Relaxed structures: Co3AlC

In Co3AlC, every Co atom was replaced by Mn, Fe or Ni. Each began in the structure of Co3AlC, and the atoms and the lattice relaxed within its symmetry.

Fe3AlC (Pm-3m), spin-polarized, relaxed in r2SCAN (VASP):
{"group": "Pm-3m", "cell": {"a": 3.793}, "sites": [["Al", "1a", 0, 0, 0], ["C", "1b", 0.5, 0.5, 0.5], ["Fe", "3c", 0, 0.5, 0.5]]}

Ni3AlC (Pm-3m), unstable to distortion according to a learned potential, relaxed in r2SCAN (VASP):
{"group": "Pm-3m", "cell": {"a": 3.74}, "sites": [["Al", "1a", 0, 0, 0], ["C", "1b", 0.5, 0.5, 0.5], ["Ni", "3c", 0, 0.5, 0.5]]}
